Crystal record: SbTaC2 (P63mc)

SbTaC2 was built from SbVC2 (P63mc; itself made from SiC by substitution) by replacing V by Ta.

We optimised the atoms and lattice with plane-wave PBE in GPAW, keeping the symmetry. For comparison we relaxed it with the machine-learned potential PET-MAD-S 1.6 and LDA (VASP).

Computing times, on virtual CPUs of a shared server
Method | k-points | One run
PBE (GPAW) | 13×13×3 | 2.5 min on 2 CPUs
LDA (VASP) | 13×13×3 | not given
r2SCAN+rVV10 (VASP) | 13×13×3 | not given
PET-MAD-S 1.6 | n/a | under 1 s on 1 CPU
One run is the wall time to compute the 8-atom cell from scratch, at fixed geometry with those k-points, plus any analysis of its bands, orbitals and charges, which differs between methods.

The cell's proportions changed by 38% as it relaxed. Relaxed with PBE (VASP) in place of PBE (GPAW), this cell has proportions that differ by 2%, so its geometry is uncertain. The formation energy's elemental references include diamond-cubic C.

Formation energy (eV/atom): PBE gives 0.610, PET-MAD-S 1.6 gives 0.556
Volume per atom (Å³): PBE gives 20.39, PET-MAD-S 1.6 gives 18.78, LDA gives 17.54

It has no band gap in PBE. In VASP, PBE gives a volume per atom of 20.93 Å³.

At 0 K, PET-MAD-S 1.6 finds a vibration that is very soft or unstable. In PBE it is unstable against its elements.

The crystal is hexagonal (P63mc). Its primitive cell in JSON:
{"lattice_angstrom": [[3.3993, 0.0, 0.0], [-1.6996, 2.9438, 0.0], [0.0, 0.0, 16.304]], "species": ["C", "C", "C", "C", "Ta", "Ta", "Sb", "Sb"], "fractional": [[0.6667, 0.3333, 0.7865], [0.3333, 0.6667, 0.2865], [0.0, 0.0, 0.4504], [0.0, 0.0, 0.9504], [0.6667, 0.3333, 0.9175], [0.3333, 0.6667, 0.4175], [0.0, 0.0, 0.7215], [0.0, 0.0, 0.2215]]}

Ta has 4 C at 2.03 to 2.14 Å; Sb has 3 C at 2.23 Å.